Trigonal KHfS2 from first principles

KHfS2 was derived from KZrS2 (R-3m) by replacing Zr by Hf.

How was it computed?
The geometry is from r2SCAN (VASP, 450 eV cutoff) under symmetry constraints. Single-point runs followed with the hybrid HSE06 (VASP) and RPA@r2SCAN (VASP). Values from PBEsol (VASP) follow a separate relaxation.

Computing times, on virtual CPUs of a shared Intel Xeon server
Method | k-points | One run
r2SCAN (VASP) | 11×11×11 | not given
PBEsol (VASP) | 11×11×11 | not given
MS2 (GPAW) | 11×11×11 | 12 min on 6 CPUs
OFR2 (VASP) | 11×11×11 | not given
HSE06 (VASP) | 10×10×10 | not given
HSE12s (VASP) | 10×10×10 | not given
RPA@r2SCAN (VASP) | n/a | not given
One run is the wall time to compute the 4-atom cell from scratch, at fixed geometry with those k-points, plus any analysis of its bands, orbitals and charges, which differs between methods. HSE06 (VASP) takes its exact exchange from every second k-point along each axis. The RPA's time for a cell covers about twenty starts of its program, on the primitive cell and several k-meshes, which count as one run.

The formation energy's elemental references include the S8 molecule. The RPA's numerical error is about 5 meV per atom in a crystal with a clear gap and 15 in one without, or at times three times that, so it doesn't resolve smaller differences. HSE06 tends to make a metal's bands too wide and its moments too large, so a GGA is often nearer to measurement. The density of states is a broadened average over interpolated bands, and can be 20% or more from the value at the Fermi level itself.

Where are the atoms?
data_KHfS2
_symmetry_space_group_name_H-M 'R-3m'
_symmetry_Int_Tables_number 166
_cell_length_a 3.7
_cell_length_b 3.7
_cell_length_c 22.144
_cell_angle_alpha 90
_cell_angle_beta 90
_cell_angle_gamma 120
loop_
_atom_site_label
_atom_site_fract_x
_atom_site_fract_y
_atom_site_fract_z
S1 0 0 0.2328
K1 0 0 0
Hf1 0 0 0.5

What is known of its stability?
At 0 K, PBEsol finds no imaginary vibration at the zone centre.

What does the calculation predict?
Formation energy (eV/atom): r2SCAN gives −1.701, PBEsol gives −1.538, RPA@r2SCAN gives −1.702
Volume per atom (Å³): r2SCAN gives 21.88, PBEsol gives 21.23
Bulk modulus (GPa): r2SCAN gives 65, PBEsol gives 65
Density of states at E_F (states/eV per atom): r2SCAN gives 0.37, HSE06 gives 0.29, PBEsol gives 0.36
Shear modulus (GPa): r2SCAN gives 41, PBEsol gives 41
Debye temperature from elasticity (K): r2SCAN gives 328, PBEsol gives 323

It has no band gap in r2SCAN, and the states at the Fermi level are mainly Hf d. It has none in HSE06 or HSE12s either.